Ca3Mg3Gd2 (R-3m)

The starting structure is that of Mg3La (Fm-3m), with half of the Mg replaced by Ca and La replaced by Gd in one ordered arrangement.

We optimised the atoms and lattice with plane-wave PBEsol in VASP, keeping the symmetry. For comparison we relaxed it with the machine-learned potential PET-OMat-S.

Computing times, on virtual CPUs of a shared server
Method | k-points | One run
PBEsol (VASP) | 8×8×8 | 28 min on 16 CPUs
PET-OMat-S | n/a | under 1 s on 1 CPU
One run is the wall time to compute the 8-atom cell from scratch, at fixed geometry with those k-points, plus any analysis of its bands, orbitals and charges, which differs between methods.

The density of states is a broadened average over interpolated bands, and can be 20% or more from the value at the Fermi level itself. The orbitals' densities at the program's own Fermi level add up to more than the PBEsol density of states. Two such values in three are over 10% too low, and some by half. PBEsol: Without U the 4f levels lie too near the Fermi level. The spins were started parallel, and another order may lie lower.

data_Ca3Mg3Gd2
_symmetry_space_group_name_H-M 'R-3m'
_symmetry_Int_Tables_number 166
_cell_length_a 5.592
_cell_length_b 5.592
_cell_length_c 27.452
_cell_angle_alpha 90
_cell_angle_beta 90
_cell_angle_gamma 120
loop_
_atom_site_label
_atom_site_fract_x
_atom_site_fract_y
_atom_site_fract_z
Mg1 0 0 0.3888
Mg2 0 0 0.5
Ca1 0 0 0
Ca2 0 0 0.1301
Gd1 0 0 0.267

Property | PBEsol | PET-OMat-S
Formation energy (eV/atom) | n/a | 0.031
Spin moment per atom (μB) | 1.97 | n/a
Volume per atom (Å³) | 30.97 | 32.30
Bulk modulus (GPa) | n/a | 26
Density of states at E_F (states/eV per atom) | 1.57 | n/a

It has no band gap in PBEsol, and the states at the Fermi level are mainly Gd f.

At 0 K, PET-OMat-S finds it unstable, with imaginary vibration in a supercell of 32 atoms (down to 40i cm⁻¹).